Relaxed structures: DyAl3

The outermost plane of Dy on both faces of a (111) film of DyAl3 was replaced by Li, Sc or La. The film has 12 atoms in its cell. They relaxed, at the in-plane lattice that an earlier step gave it.

A (111) film of DyAl3, about 7 Å thick, spin-polarized, relaxed in PBEsol:
12
Lattice="5.9423 0 0 -2.9712 5.1462 0 0 0 17.8518" pbc="T T F"
Dy 2.971 1.715 6.402
Al 0 1.611 6.545
Al -1.576 4.341 6.545
Al 1.576 4.341 6.545
Al 1.486 0.858 8.926
Al 4.457 0.858 8.926
Dy 0 3.431 8.926
Al 2.971 3.431 8.926
Al 2.971 0.104 11.307
Al 1.576 2.521 11.307
Al 4.367 2.521 11.307
Dy 0 0 11.45

A (111) film of DyAl3, about 7 Å thick, with Li for the outermost Dy, spin-polarized, relaxed in PBEsol:
12
Lattice="5.9423 0 0 -2.9712 5.1462 0 0 0 18.0329" pbc="T T F"
Li 2.971 1.715 6.632
Al 0 1.618 6.676
Al -1.57 4.337 6.676
Al 1.57 4.337 6.676
Al 1.486 0.858 9.016
Al 4.457 0.858 9.016
Dy 0 3.431 9.016
Al 2.971 3.431 9.016
Li 0 0 11.401
Al 2.971 0.098 11.357
Al 1.57 2.524 11.357
Al 4.372 2.524 11.357

A (111) film of DyAl3, about 7 Å thick, with Li for the outermost Dy, spin-polarized, relaxed in r2SCAN:
12
Lattice="5.9423 0 0 -2.9712 5.1462 0 0 0 18.0329" pbc="T T F"
Li 2.971 1.715 6.621
Al 0 1.602 6.663
Al -1.584 4.345 6.663
Al 1.584 4.345 6.663
Al 1.486 0.858 9.016
Al 4.457 0.858 9.016
Dy 0 3.431 9.016
Al 2.971 3.431 9.016
Li 0 0 11.412
Al 2.971 0.113 11.37
Al 1.584 2.517 11.37
Al 4.359 2.517 11.37

A (111) film of DyAl3, about 7 Å thick, with Sc for the outermost Dy, spin-polarized, relaxed in PBEsol:
12
Lattice="5.9423 0 0 -2.9712 5.1462 0 0 0 18.0329" pbc="T T F"
Al 0 1.629 6.568
Al -1.561 4.332 6.568
Al 1.561 4.332 6.568
Sc 2.971 1.715 6.722
Al 1.486 0.858 9.016
Al 4.457 0.858 9.016
Dy 0 3.431 9.016
Al 2.971 3.431 9.016
Sc 0 0 11.311
Al 2.971 0.087 11.465
Al 1.561 2.53 11.465
Al 4.382 2.53 11.465

A (111) film of DyAl3, about 7 Å thick, with Sc for the outermost Dy, spin-polarized, relaxed in r2SCAN:
12
Lattice="5.9423 0 0 -2.9712 5.1462 0 0 0 18.0329" pbc="T T F"
Al 0 1.621 6.545
Al -1.567 4.336 6.545
Al 1.567 4.336 6.545
Sc 2.971 1.715 6.704
Al 1.486 0.858 9.016
Al 4.457 0.858 9.016
Dy 0 3.431 9.016
Al 2.971 3.431 9.016
Sc 0 0 11.328
Al 2.971 0.094 11.488
Al 1.567 2.526 11.488
Al 4.375 2.526 11.488

A (111) film of DyAl3, about 7 Å thick, with La for the outermost Dy, spin-polarized, relaxed in PBEsol:
12
Lattice="5.9423 0 0 -2.9712 5.1462 0 0 0 18.0329" pbc="T T F"
La 2.971 1.715 6.219
Al 0 1.596 6.725
Al -1.589 4.348 6.725
Al 1.589 4.348 6.725
Al 1.486 0.858 9.016
Al 4.457 0.858 9.016
Dy 0 3.431 9.016
Al 2.971 3.431 9.016
Al 2.971 0.119 11.308
Al 1.589 2.513 11.308
Al 4.353 2.513 11.308
La 0 0 11.814
